Relaxed structures from a DFT study of interstitial B in Si2CN4 (Aea2)

They can include metastable forms and reference structures, such as a clean host or a free molecule. Learned potentials proposed many of the starting structures, and made any amorphous part.

A periodic cell (BC24N96Si48, charge +3), relaxed in r2SCAN:
169
Lattice="0 -13.9259 0 0 0 -14.5487 10.9346 -6.963 -7.2743" pbc="T T T"
N 10.823 -8.151 -21.684
C 10.855 -6.994 -21.564
N 10.796 -19.649 -21.382
N 10.1 -17.473 -20.955
B 9.775 -18.932 -20.648
N 8.717 -19.431 -19.795
C 8.605 -6.772 -19.545
Si 7.663 -17.788 -19.431
Si 8.77 -9.755 -19.413
Si 10.442 -16.69 -19.315
N 8.54 -7.925 -19.328
N 7.503 -10.58 -18.65
N 10.267 -10.072 -18.66
N 8.894 -16.951 -18.609
Si 7.685 -11.029 -16.977
Si 4.933 -9.785 -16.982
Si 10.431 -9.757 -16.95
Si 6.021 -4.15 -16.956
Si 8.734 -16.655 -16.893
N 8.101 -12.653 -16.819
C 5.486 -6.97 -16.752
C 10.926 -20.866 -16.726
C 8.229 -13.846 -16.742
N 5.285 -8.156 -16.726
N 10.841 -8.14 -16.713
N 5.707 -5.784 -16.734
N 8.365 -15.042 -16.629
N 7.534 -17.687 -16.225
N 10.269 -17.037 -16.215
N 6.164 -10.731 -16.233
N 3.421 -10.161 -16.227
N 8.897 -10.068 -16.23
N 4.793 -3.189 -16.232
Si 0.633 -11.091 -14.612
Si 6.013 -11.118 -14.559
Si 3.299 -9.779 -14.557
Si 2.234 -4.165 -14.561
Si 7.686 -18.07 -14.543
Si 4.953 -16.749 -14.549
Si 10.425 -16.727 -14.518
Si 8.737 -9.762 -14.535
N 5.306 -15.127 -14.279
C 5.474 -13.934 -14.327
N 5.632 -12.74 -14.318
N 2.87 -8.181 -14.271
C 2.721 -6.985 -14.307
C 8.211 -6.957 -14.294
N 2.55 -5.793 -14.28
N 8.069 -5.761 -14.3
N 10.817 -15.124 -14.205
N 8.355 -8.151 -14.233
N 6.165 -17.724 -13.804
N 8.896 -17.09 -13.803
N 2.046 -10.756 -13.791
N 7.525 -10.76 -13.814
N 4.787 -10.157 -13.801
N 10.256 -10.131 -13.81
N 0.708 -3.774 -13.799
N 3.434 -3.196 -13.805
N 0.011 -8.156 -12.179
Si 8.729 -16.751 -12.128
Si 2.208 -11.132 -12.096
Si 7.674 -11.13 -12.139
Si 4.946 -9.799 -12.123
Si 10.414 -9.794 -12.134
Si 6.007 -4.171 -12.13
Si 0.543 -4.124 -12.117
Si 3.284 -2.849 -12.126
C 0.05 -6.948 -12.046
N 2.883 -15.151 -11.854
C 2.693 -13.965 -11.905
C 8.207 -13.944 -11.873
N 2.458 -12.779 -11.921
N 8.054 -12.749 -11.867
C 5.462 -6.984 -11.881
N 0.093 -5.757 -11.905
N 5.634 -5.791 -11.855
N 8.364 -15.139 -11.809
N 5.288 -8.176 -11.841
N 10.788 -8.182 -11.822
N 7.525 -17.742 -11.377
N 10.25 -17.129 -11.39
N 0.673 -10.758 -11.356
N 6.16 -10.771 -11.381
N 3.425 -10.182 -11.373
N 8.892 -10.153 -11.391
N 2.054 -3.815 -11.381
N 4.794 -3.192 -11.381
Si 7.674 -18.092 -9.71
Si 4.942 -16.751 -9.707
Si 10.403 -16.727 -9.746
Si 0.523 -11.096 -9.655
Si 5.998 -11.122 -9.707
Si 3.266 -9.795 -9.698
Si 8.735 -9.786 -9.731
Si 2.213 -4.167 -9.697
N 2.859 -8.181 -9.453
C 2.725 -6.983 -9.466
N 5.358 -15.142 -9.41
N 10.859 -15.145 -9.44
C 5.497 -13.943 -9.444
N 0.053 -12.698 -9.44
N 5.649 -12.746 -9.408
N 8.42 -8.149 -9.421
C 8.267 -6.955 -9.439
N 2.583 -5.787 -9.423
N 8.152 -5.752 -9.355
N 6.153 -17.753 -8.961
N 8.887 -17.063 -8.965
N 2.056 -10.78 -8.951
N 7.518 -10.733 -8.96
N 10.259 -10.174 -8.978
N 4.785 -10.141 -8.956
N 0.688 -3.802 -8.964
N 3.423 -3.18 -8.962
Si 8.685 -16.624 -7.346
Si 2.217 -11.124 -7.268
Si 7.656 -11.068 -7.294
Si 10.414 -9.898 -7.325
Si 4.931 -9.756 -7.288
Si 0.525 -4.154 -7.279
Si 5.985 -4.136 -7.284
Si 3.247 -2.823 -7.288
N 2.917 -15.126 -6.995
N 8.786 -15.003 -7.002
C 2.758 -13.932 -7.024
C 8.421 -13.841 -7.028
N 2.608 -12.737 -6.987
N 8.102 -12.686 -6.989
N 5.303 -8.115 -7.038
C 0.012 -6.965 -6.998
C 5.58 -6.946 -7.002
N 0.144 -5.768 -7.002
N 5.911 -5.781 -6.89
N 7.444 -17.447 -6.533
N 0.693 -10.778 -6.53
N 6.164 -10.716 -6.529
N 3.425 -10.127 -6.534
N 8.897 -10.068 -6.544
N 2.041 -3.794 -6.539
N 4.749 -3.226 -6.529
Si 4.924 -16.738 -4.87
Si 0.535 -11.144 -4.859
Si 6.005 -11.087 -4.856
Si 3.257 -9.783 -4.856
Si 2.218 -4.16 -4.87
N 5.396 -15.131 -4.631
C 5.567 -13.933 -4.636
N 0.176 -12.758 -4.555
N 5.772 -12.743 -4.59
N 2.887 -8.168 -4.562
C 2.749 -6.971 -4.609
N 2.621 -5.772 -4.588
C 0.014 -0.026 -4.591
N 6.173 -17.745 -4.111
N 2.052 -10.777 -4.105
N 4.767 -10.166 -4.103
N 0.7 -3.812 -4.12
N 3.431 -3.172 -4.106
Si 0.562 -4.175 -2.457
Si 2.222 -11.132 -2.444
Si 3.279 -2.828 -2.43
N 2.9 -15.125 -2.162
C 0.049 -6.981 -2.193
C 2.706 -13.939 -2.147
N 0.181 -5.787 -2.138
N 2.478 -12.753 -2.041
N 0.671 -10.762 -1.691
N 2.058 -3.795 -1.681

A periodic cell (BC24N96Si48, charge +1), relaxed in r2SCAN:
169
Lattice="0 -13.9259 0 0 0 -14.5487 10.9346 -6.963 -7.2743" pbc="T T T"
N 10.922 -8.47 -21.749
N 10.184 -16.84 -21.041
Si 7.657 -18.126 -19.377
Si 8.742 -9.829 -19.394
Si 10.339 -16.676 -19.338
N 8.378 -8.198 -19.216
C 8.198 -7.007 -19.172
N 8.013 -5.821 -19.069
C 10.926 -13.911 -18.971
N 10.66 -15.082 -18.892
N 10.268 -10.158 -18.66
N 8.845 -17.133 -18.619
N 7.516 -10.778 -18.638
Si 7.687 -11.13 -16.959
Si 4.958 -9.804 -16.987
Si 10.419 -9.783 -16.978
Si 5.975 -4.164 -16.959
Si 8.694 -16.773 -16.945
N 8.289 -15.156 -16.668
C 8.167 -13.958 -16.705
N 8.033 -12.759 -16.681
N 5.274 -8.165 -16.75
N 10.765 -8.154 -16.726
C 5.416 -6.967 -16.738
N 5.545 -5.769 -16.669
N 7.486 -17.758 -16.206
N 10.219 -17.122 -16.212
N 6.179 -10.736 -16.215
N 3.471 -10.238 -16.205
N 8.91 -10.16 -16.224
N 4.782 -3.128 -16.221
Si 3.319 -9.689 -14.562
Si 7.637 -18.098 -14.529
Si 10.378 -16.758 -14.539
Si 4.95 -16.691 -14.534
N 0.219 -12.392 -14.495
Si 6.007 -11.069 -14.535
Si 0.51 -10.74 -14.535
Si 8.752 -9.794 -14.548
N 3.029 -8.034 -14.514
C 2.937 -6.837 -14.478
Si 2.278 -4.078 -14.548
N 2.879 -5.634 -14.412
N 5.377 -15.079 -14.313
N 10.748 -15.131 -14.275
C 5.481 -13.878 -14.314
C 10.922 -13.938 -14.318
N 5.567 -12.678 -14.267
N 8.377 -8.171 -14.284
C 8.178 -6.983 -14.292
N 7.977 -5.796 -14.236
N 6.126 -17.699 -13.787
N 8.864 -17.13 -13.799
N 7.529 -10.755 -13.794
N 2.026 -10.462 -13.76
N 4.804 -10.077 -13.788
N 10.268 -10.148 -13.796
N 0.726 -3.959 -13.779
N 3.409 -3.029 -13.786
Si 8.689 -16.753 -12.135
Si 7.667 -11.114 -12.116
Si 2.18 -10.995 -12.138
Si 10.42 -9.803 -12.121
Si 4.942 -9.746 -12.1
Si 0.585 -4.175 -12.069
Si 5.97 -4.125 -12.107
Si 3.278 -2.712 -12.091
N 2.576 -12.637 -12.028
N 8.249 -15.139 -11.902
C 8.152 -13.938 -11.895
C 2.731 -13.828 -11.93
C 10.91 -6.979 -11.859
C 5.436 -6.929 -11.853
N 2.885 -15.021 -11.799
N 8.051 -12.736 -11.832
N 10.835 -8.183 -11.817
N 5.344 -8.131 -11.813
N 5.523 -5.727 -11.832
N 0.26 -5.775 -11.696
N 7.504 -17.749 -11.371
N 10.223 -17.064 -11.382
N 0.66 -10.695 -11.379
N 6.148 -10.743 -11.373
N 3.421 -10.09 -11.35
N 8.896 -10.144 -11.377
N 2.084 -3.724 -11.362
N 4.795 -3.101 -11.363
Si 7.659 -18.129 -9.698
Si 4.96 -16.727 -9.673
Si 10.298 -16.61 -9.727
Si 0.514 -11.096 -9.708
Si 5.965 -11.099 -9.7
Si 3.245 -9.754 -9.674
Si 8.74 -9.834 -9.694
Si 2.233 -4.115 -9.69
N 10.346 -14.928 -9.518
C 0 -13.924 -9.493
C 10.928 -13.874 -9.485
N 0.172 -12.732 -9.478
N 7.978 -5.85 -9.461
N 5.351 -15.117 -9.367
C 5.478 -13.921 -9.431
N 5.608 -12.722 -9.426
N 8.585 -8.185 -9.354
N 2.881 -8.132 -9.381
C 8.27 -7.018 -9.435
C 2.75 -6.935 -9.44
N 2.621 -5.737 -9.437
N 10.203 -10.402 -8.951
N 0.707 -3.777 -8.953
N 6.15 -17.748 -8.946
N 8.869 -17.161 -8.934
N 2.022 -10.733 -8.942
N 7.472 -10.725 -8.945
N 4.756 -10.135 -8.934
N 3.436 -3.142 -8.938
Si 8.645 -16.737 -7.271
Si 7.616 -11.151 -7.286
Si 2.17 -11.118 -7.271
Si 10.375 -10.133 -7.285
Si 4.909 -9.8 -7.256
Si 0.544 -4.158 -7.284
Si 5.991 -4.185 -7.27
Si 3.277 -2.814 -7.262
N 8.029 -15.173 -7.108
C 8.031 -13.97 -7.109
N 8.022 -12.765 -7.056
N 2.895 -15.126 -6.954
C 2.716 -13.935 -7.018
N 2.534 -12.744 -7.011
C 5.434 -6.991 -7.006
N 0.161 -5.782 -7.026
N 5.579 -5.796 -6.997
N 5.287 -8.186 -6.948
N 7.512 -17.789 -6.509
N 0.661 -10.761 -6.502
N 6.128 -10.78 -6.516
N 3.393 -10.165 -6.509
N 8.88 -10.248 -6.514
N 2.062 -3.807 -6.537
N 4.794 -3.187 -6.523
Si 4.954 -16.769 -4.854
Si 2.223 -4.186 -4.875
Si 0.487 -11.12 -4.832
Si 5.999 -11.137 -4.841
Si 3.246 -9.822 -4.835
C 5.474 -13.957 -4.588
N 5.621 -12.761 -4.564
C 2.73 -7.009 -4.601
N 2.639 -5.806 -4.625
N 5.311 -15.15 -4.536
N 0.064 -12.737 -4.544
N 2.816 -8.213 -4.514
N 6.137 -17.755 -4.089
N 2.04 -10.84 -4.079
N 4.773 -10.171 -4.104
N 0.707 -3.833 -4.114
N 3.42 -3.185 -4.113
Si 3.305 -2.792 -2.464
Si 2.117 -10.977 -2.382
Si 0.607 -4.195 -2.445
N 3.014 -14.952 -2.35
C 2.603 -13.858 -2.201
N 0.575 -5.852 -2.126
N 2.004 -12.778 -1.855
N 0.72 -10.334 -1.663
N 2.033 -3.589 -1.652
B 0.961 -13.121 -0.771
C 0.566 -0.626 -0.416

A periodic cell (BC24N96Si48, charge -1), relaxed in r2SCAN:
169
Lattice="0 -13.9259 0 0 0 -14.5487 10.9346 -6.963 -7.2743" pbc="T T T"
N 10.23 -17.209 -21.08
Si 7.66 -18.052 -19.414
Si 10.418 -16.786 -19.413
Si 8.756 -9.746 -19.385
N 10.77 -15.141 -19.234
C 10.907 -13.944 -19.233
N 8.012 -5.753 -19.154
N 8.392 -8.13 -19.063
C 8.207 -6.941 -19.15
N 8.888 -17.101 -18.659
N 7.529 -10.726 -18.654
N 10.264 -10.142 -18.644
Si 8.741 -16.745 -16.982
Si 7.681 -11.098 -16.979
Si 4.936 -9.787 -16.967
Si 10.424 -9.786 -16.969
Si 6.003 -4.14 -16.98
C 8.208 -13.923 -16.753
N 8.368 -15.117 -16.718
N 8.049 -12.728 -16.732
N 5.303 -8.158 -16.707
N 10.792 -8.166 -16.68
C 5.469 -6.964 -16.744
N 5.636 -5.77 -16.723
N 7.517 -17.705 -16.229
N 10.251 -17.105 -16.225
N 6.165 -10.747 -16.225
N 3.419 -10.148 -16.222
N 8.9 -10.14 -16.223
N 4.783 -3.18 -16.234
Si 10.404 -16.746 -14.553
Si 7.669 -18.067 -14.55
Si 4.928 -16.761 -14.55
Si 0.557 -11.188 -14.538
Si 6.008 -11.116 -14.545
Si 3.263 -9.804 -14.536
Si 8.738 -9.779 -14.549
Si 2.203 -4.159 -14.548
N 5.309 -15.131 -14.307
N 10.768 -15.119 -14.283
C 5.471 -13.938 -14.321
C 10.927 -13.925 -14.303
N 0.424 -12.912 -14.283
N 5.652 -12.745 -14.295
N 2.913 -8.174 -14.28
N 8.363 -8.155 -14.282
C 2.71 -6.987 -14.317
C 8.206 -6.96 -14.318
N 2.498 -5.802 -14.301
N 8.05 -5.766 -14.293
N 0.068 -1.07 -14.2
N 6.157 -17.718 -13.807
N 8.89 -17.101 -13.801
N 2.047 -10.759 -13.803
N 7.523 -10.746 -13.797
N 4.789 -10.153 -13.801
N 10.252 -10.137 -13.798
N 0.7 -3.758 -13.794
N 3.438 -3.235 -13.815
B 1.078 -14.056 -13.609
C 2.151 -14.034 -12.409
Si 8.72 -16.736 -12.127
Si 2.198 -11.252 -12.13
Si 7.681 -11.089 -12.117
Si 4.916 -9.803 -12.119
Si 10.41 -9.773 -12.123
Si 0.538 -4.161 -12.124
Si 5.957 -4.129 -12.127
Si 3.181 -2.762 -12.148
N 2.666 -15.158 -11.964
N 8.372 -15.104 -11.868
C 8.212 -13.909 -11.89
N 2.466 -12.859 -11.883
N 8.061 -12.714 -11.855
N 5.243 -8.157 -11.859
N 10.789 -8.147 -11.871
C 5.425 -6.963 -11.89
N 0.095 -5.782 -11.912
N 5.604 -5.769 -11.867
N 7.484 -17.683 -11.386
N 10.238 -17.096 -11.371
N 0.691 -10.755 -11.364
N 6.174 -10.725 -11.366
N 3.418 -10.225 -11.383
N 8.904 -10.129 -11.361
N 2.059 -3.879 -11.377
N 4.74 -3.148 -11.402
Si 7.644 -18.035 -9.71
Si 4.897 -16.719 -9.731
Si 10.407 -16.745 -9.691
Si 0.534 -11.123 -9.702
Si 6.021 -11.101 -9.693
Si 3.265 -9.829 -9.723
Si 8.744 -9.735 -9.688
Si 2.206 -4.186 -9.704
C 5.465 -13.915 -9.459
C 10.916 -13.911 -9.455
N 2.886 -8.196 -9.477
N 8.315 -8.122 -9.482
C 2.729 -7.001 -9.457
C 8.172 -6.925 -9.484
N 8.005 -5.734 -9.466
N 5.277 -15.104 -9.414
N 10.815 -15.116 -9.432
N 0.12 -12.733 -9.392
N 5.678 -12.728 -9.418
N 2.57 -5.807 -9.369
C 0.002 -0.006 -9.438
N 6.129 -17.677 -8.965
N 8.876 -17.074 -8.961
N 4.786 -10.147 -8.952
N 3.406 -3.196 -8.951
N 2.046 -10.766 -8.94
N 7.54 -10.726 -8.944
N 10.272 -10.05 -8.926
N 0.689 -3.811 -8.947
Si 8.742 -16.739 -7.279
Si 2.208 -11.111 -7.269
Si 7.717 -11.066 -7.267
Si 4.947 -9.773 -7.283
Si 0.531 -4.149 -7.271
Si 5.982 -4.118 -7.293
Si 3.25 -2.823 -7.284
Si 10.464 -9.673 -7.234
C 10.295 -6.841 -7.217
C 5.467 -6.946 -7.058
N 2.867 -15.125 -7.013
N 8.461 -15.085 -7.005
C 2.721 -13.929 -7.031
C 8.284 -13.889 -7.022
N 2.572 -12.734 -6.974
N 8.12 -12.692 -6.98
N 5.305 -8.141 -7.024
N 0.15 -5.768 -6.984
N 5.622 -5.75 -7.029
N 7.488 -17.663 -6.534
N 0.692 -10.74 -6.521
N 6.184 -10.724 -6.529
N 3.435 -10.144 -6.525
N 8.916 -10.048 -6.527
N 2.041 -3.789 -6.515
N 4.763 -3.166 -6.526
Si 4.927 -16.732 -4.853
Si 6.017 -11.09 -4.857
Si 3.275 -9.779 -4.851
Si 0.527 -11.093 -4.846
Si 2.197 -4.139 -4.839
N 5.299 -15.104 -4.593
C 0.009 -13.915 -4.618
C 5.475 -13.912 -4.626
N 0.166 -12.721 -4.582
N 5.653 -12.72 -4.6
N 2.91 -8.15 -4.595
C 2.742 -6.956 -4.612
N 2.575 -5.763 -4.568
N 6.149 -17.696 -4.106
N 2.043 -10.727 -4.099
N 4.787 -10.14 -4.098
N 0.683 -3.78 -4.088
N 3.415 -3.166 -4.098
Si 2.2 -11.112 -2.427
Si 0.512 -4.121 -2.404
Si 3.262 -2.829 -2.416
C 2.74 -13.935 -2.204
N 2.602 -12.739 -2.213
N 2.881 -15.131 -2.136
N 0.081 -5.744 -2.148
N 0.671 -10.794 -1.674
N 2.045 -3.808 -1.68

A periodic cell (BC24N96Si48, charge -3), relaxed in r2SCAN:
169
Lattice="0 -13.9259 0 0 0 -14.5487 10.9346 -6.963 -7.2743" pbc="T T T"
N 10.786 -8.172 -21.553
C 10.933 -6.976 -21.586
N 10.261 -17.11 -21.077
Si 7.675 -18.053 -19.39
Si 10.415 -16.743 -19.406
Si 8.734 -9.78 -19.403
C 8.253 -6.943 -19.171
N 10.815 -15.118 -19.149
N 8.404 -8.139 -19.142
N 8.115 -5.746 -19.143
N 8.901 -17.075 -18.651
N 7.533 -10.736 -18.664
N 10.265 -10.129 -18.655
Si 8.739 -16.693 -16.976
Si 7.669 -11.063 -16.989
Si 4.905 -9.78 -16.991
Si 10.414 -9.77 -16.977
Si 6.021 -4.168 -16.991
C 5.481 -6.976 -16.771
N 5.891 -5.842 -16.755
N 8.444 -15.057 -16.723
B 4.752 -13.901 -16.681
C 8.255 -13.864 -16.727
N 8.117 -12.669 -16.671
N 5.077 -8.111 -16.733
N 10.816 -8.144 -16.72
N 7.527 -17.653 -16.226
N 10.257 -17.083 -16.223
N 6.205 -10.601 -16.236
N 3.42 -10.227 -16.231
N 8.907 -10.102 -16.23
N 4.745 -3.345 -16.239
C 5.315 -13.936 -15.151
Si 7.656 -18.036 -14.556
Si 4.949 -16.665 -14.624
Si 5.971 -11.216 -14.62
Si 0.541 -11.134 -14.56
Si 3.279 -9.841 -14.57
Si 2.231 -4.168 -14.563
Si 10.405 -16.74 -14.543
N 5.317 -15.073 -14.47
N 5.614 -12.802 -14.532
Si 8.708 -9.783 -14.55
N 10.779 -15.111 -14.28
C 10.932 -13.916 -14.317
N 2.886 -8.205 -14.298
N 8.348 -8.143 -14.285
C 2.734 -7.007 -14.32
C 8.193 -6.945 -14.324
N 2.573 -5.81 -14.273
N 8.042 -5.748 -14.303
N 0.104 -12.739 -14.249
N 6.155 -17.678 -13.804
N 8.898 -17.102 -13.791
N 2.046 -10.778 -13.791
N 7.498 -10.766 -13.817
N 4.784 -10.192 -13.805
N 10.239 -10.137 -13.801
N 0.701 -3.802 -13.803
N 3.443 -3.202 -13.806
Si 7.653 -11.128 -12.15
Si 4.943 -9.806 -12.152
Si 8.736 -16.754 -12.113
Si 2.214 -11.119 -12.12
Si 10.398 -9.798 -12.117
Si 0.55 -4.134 -12.125
Si 5.999 -4.135 -12.148
Si 3.29 -2.821 -12.149
C 2.751 -13.933 -11.879
C 8.187 -13.941 -11.883
N 5.311 -8.167 -11.894
N 10.752 -8.171 -11.854
C 0.026 -6.958 -11.89
C 5.47 -6.971 -11.925
C 10.895 -6.975 -11.914
N 5.63 -5.775 -11.893
N 2.902 -15.127 -11.844
N 8.36 -15.133 -11.836
N 2.577 -12.74 -11.824
N 8.039 -12.746 -11.846
N 0.18 -5.764 -11.843
N 7.513 -17.724 -11.368
N 10.254 -17.115 -11.371
N 0.698 -10.742 -11.371
N 6.159 -10.747 -11.363
N 8.878 -10.168 -11.376
N 3.433 -10.146 -11.366
N 2.063 -3.777 -11.371
N 4.784 -3.196 -11.36
Si 7.663 -18.086 -9.691
Si 4.945 -16.759 -9.689
Si 10.425 -16.773 -9.692
Si 0.537 -11.087 -9.696
Si 6.003 -11.11 -9.69
Si 3.29 -9.783 -9.69
Si 8.73 -9.812 -9.697
Si 2.217 -4.128 -9.694
C 0.022 -13.911 -9.465
C 5.473 -13.934 -9.468
C 10.906 -13.938 -9.471
C 2.754 -6.955 -9.465
C 8.188 -6.988 -9.467
N 5.322 -15.13 -9.437
N 10.751 -15.134 -9.435
N 0.167 -12.714 -9.425
N 5.623 -12.739 -9.438
N 8.342 -8.183 -9.438
N 2.921 -8.149 -9.436
N 2.587 -5.762 -9.437
N 8.024 -5.794 -9.438
N 8.895 -17.133 -8.951
N 10.246 -10.157 -8.953
N 0.699 -3.773 -8.951
N 6.156 -17.724 -8.925
N 7.51 -10.763 -8.925
N 2.054 -10.733 -8.949
N 4.793 -10.146 -8.921
N 3.436 -3.18 -8.925
Si 8.744 -16.764 -7.277
Si 2.207 -11.1 -7.271
Si 10.416 -9.795 -7.28
Si 0.535 -4.128 -7.272
Si 7.659 -11.132 -7.239
Si 4.961 -9.823 -7.221
Si 5.986 -4.126 -7.228
Si 3.29 -2.814 -7.237
N 2.858 -15.12 -7.021
N 8.378 -15.138 -7.017
C 2.721 -13.925 -7.04
C 8.228 -13.943 -7.037
N 2.56 -12.73 -7.026
N 8.105 -12.745 -7.016
N 5.35 -8.178 -6.984
C 5.481 -6.976 -7.009
N 0.156 -5.759 -7.024
N 5.614 -5.774 -6.986
N 7.529 -17.724 -6.525
N 6.138 -10.845 -6.477
N 0.694 -10.736 -6.529
N 3.42 -10.145 -6.519
N 8.891 -10.142 -6.53
N 2.052 -3.792 -6.526
N 4.806 -3.117 -6.483
Si 0.534 -11.129 -4.851
Si 4.955 -16.603 -4.756
Si 3.256 -9.82 -4.828
Si 2.216 -4.154 -4.841
N 0.059 -12.739 -4.678
Si 5.976 -11.272 -4.745
N 2.817 -8.198 -4.598
C 2.678 -7.001 -4.628
N 2.522 -5.806 -4.61
N 5.299 -15.058 -4.35
N 5.687 -12.761 -4.157
N 6.167 -17.722 -4.113
N 2.044 -10.809 -4.105
N 4.785 -10.124 -4.122
N 0.679 -3.808 -4.109
N 3.422 -3.217 -4.108
C 5.33 -13.935 -3.655
Si 2.219 -11.285 -2.421
Si 0.543 -4.157 -2.426
Si 3.258 -2.793 -2.429
C 3.177 -13.906 -2.164
N 2.331 -12.902 -2.2
N 0.113 -5.779 -2.172
N 2.782 -15.169 -2.144
N 0.702 -10.757 -1.671
N 2.051 -3.852 -1.685

A periodic cell (BC24N96Si48, charge -2, atomic moments summing to 0.5 μB), relaxed in r2SCAN:
169
Lattice="0 -13.9259 0 0 0 -14.5487 10.9346 -6.963 -7.2743" pbc="T T T"
N 10.824 -8.021 -21.611
N 10.256 -17.128 -21.064
C 10.223 -6.891 -20.976
C 9.118 -6.818 -19.939
N 8.683 -5.614 -19.62
Si 7.825 -18.158 -19.465
Si 8.808 -9.575 -19.453
Si 10.41 -16.746 -19.393
N 8.67 -7.94 -19.391
N 10.858 -15.126 -19.16
N 6.225 -17.806 -18.683
N 7.551 -10.548 -18.664
N 8.889 -17.019 -18.638
N 10.28 -10.13 -18.644
Si 8.733 -16.693 -16.972
Si 7.715 -11.022 -17.02
Si 4.912 -9.816 -16.959
Si 10.443 -9.768 -16.982
Si 6.013 -4.16 -16.996
C 8.242 -13.864 -16.775
N 8.109 -12.667 -16.848
N 5.197 -8.164 -16.687
N 10.861 -8.155 -16.682
C 5.442 -6.98 -16.712
N 5.673 -5.795 -16.662
N 8.386 -15.059 -16.645
N 7.524 -17.681 -16.225
N 10.254 -17.078 -16.211
N 6.2 -10.721 -16.231
N 3.426 -10.281 -16.218
N 8.93 -10.101 -16.212
N 4.793 -3.164 -16.246
B 0.808 -14.027 -15.028
Si 7.685 -18.059 -14.56
Si 4.938 -16.766 -14.572
Si 6.03 -11.126 -14.568
Si 3.247 -9.886 -14.562
Si 2.215 -4.232 -14.563
Si 10.418 -16.748 -14.532
Si 0.487 -11.201 -14.532
Si 8.764 -9.774 -14.536
C 5.487 -13.953 -14.328
N 0.135 -12.891 -14.34
N 5.718 -12.768 -14.335
N 2.874 -8.25 -14.308
C 2.694 -7.057 -14.283
C 8.235 -6.955 -14.307
N 8.066 -5.762 -14.305
N 5.282 -15.138 -14.243
N 10.795 -15.126 -14.243
N 8.405 -8.148 -14.243
N 2.506 -5.867 -14.188
N 6.175 -17.715 -13.802
N 8.903 -17.105 -13.788
N 2.03 -10.838 -13.787
N 7.532 -10.735 -13.794
N 4.779 -10.206 -13.801
N 10.275 -10.153 -13.789
N 0.728 -3.751 -13.808
N 3.453 -3.282 -13.804
Si 3.277 -2.865 -12.151
Si 8.753 -16.758 -12.11
Si 2.193 -11.152 -12.11
Si 7.688 -11.106 -12.119
Si 4.934 -9.811 -12.138
Si 10.449 -9.818 -12.109
Si 6.013 -4.151 -12.13
Si 0.537 -4.13 -12.136
N 2.896 -15.158 -11.931
C 2.725 -13.966 -11.892
C 8.21 -13.935 -11.887
N 8.03 -12.743 -11.873
N 5.282 -8.171 -11.902
C 0.038 -6.962 -11.92
C 5.464 -6.978 -11.92
N 0.164 -5.763 -11.895
N 5.643 -5.786 -11.882
N 8.385 -15.127 -11.846
N 2.56 -12.775 -11.786
N 10.818 -8.196 -11.84
N 7.524 -17.72 -11.371
N 10.264 -17.126 -11.368
N 0.69 -10.757 -11.357
N 6.175 -10.735 -11.366
N 3.429 -10.181 -11.372
N 8.924 -10.165 -11.369
N 2.063 -3.809 -11.372
N 4.788 -3.193 -11.375
Si 7.68 -18.056 -9.686
Si 10.437 -16.772 -9.687
Si 4.942 -16.739 -9.703
Si 0.526 -11.098 -9.682
Si 6.03 -11.083 -9.683
Si 3.277 -9.794 -9.701
Si 8.789 -9.774 -9.695
Si 2.22 -4.144 -9.695
N 5.293 -15.098 -9.473
N 10.826 -15.145 -9.456
C 5.477 -13.906 -9.475
C 10.896 -13.942 -9.478
N 2.906 -8.16 -9.475
N 8.396 -8.144 -9.469
C 2.753 -6.965 -9.474
C 8.224 -6.951 -9.469
C 0.031 -13.917 -9.435
N 0.159 -12.719 -9.381
N 5.659 -12.714 -9.424
N 2.602 -5.77 -9.417
N 8.04 -5.76 -9.423
N 6.159 -17.694 -8.952
N 8.896 -17.078 -8.96
N 10.323 -10.097 -8.966
N 2.051 -10.737 -8.938
N 7.549 -10.722 -8.949
N 4.792 -10.13 -8.937
N 0.712 -3.789 -8.939
N 3.433 -3.171 -8.941
Si 8.761 -16.709 -7.281
Si 2.214 -11.104 -7.263
Si 7.713 -11.06 -7.264
Si 4.94 -9.754 -7.253
Si 10.457 -9.708 -7.284
Si 0.562 -4.149 -7.263
Si 6.023 -4.095 -7.26
Si 3.282 -2.82 -7.253
N 8.514 -15.052 -7.055
N 2.89 -15.121 -7.013
C 2.738 -13.927 -7.043
C 8.269 -13.873 -7.048
N 2.583 -12.732 -7.024
N 8.031 -12.693 -6.989
N 5.249 -8.112 -7.015
C 0.025 -6.971 -7.019
C 5.481 -6.926 -7.034
N 0.189 -5.778 -7.009
N 5.694 -5.741 -7.012
N 8.95 -10.116 -6.558
N 7.495 -17.575 -6.538
N 0.701 -10.754 -6.511
N 6.188 -10.694 -6.524
N 3.431 -10.149 -6.501
N 2.074 -3.801 -6.509
N 4.786 -3.166 -6.5
Si 5 -16.752 -4.809
Si 0.545 -11.144 -4.834
Si 6.063 -11.056 -4.843
Si 3.248 -9.837 -4.804
Si 2.271 -4.148 -4.82
N 5.431 -15.114 -4.582
C 5.602 -13.916 -4.606
N 0.095 -12.76 -4.636
N 5.806 -12.721 -4.593
C 2.755 -6.997 -4.6
N 2.66 -5.792 -4.604
C 0.004 -0.035 -4.621
N 2.843 -8.203 -4.548
N 2.056 -10.851 -4.067
N 4.783 -10.166 -4.091
N 0.729 -3.832 -4.098
N 3.452 -3.137 -4.069
Si 2.189 -11.331 -2.366
Si 0.565 -4.19 -2.415
Si 3.201 -2.733 -2.357
N 0.011 -5.773 -2.173
N 2.459 -12.924 -2.064
N 2.596 -15.238 -1.843
N 2.112 -3.995 -1.707
N 0.674 -10.787 -1.648
C 2.036 -14.071 -1.547
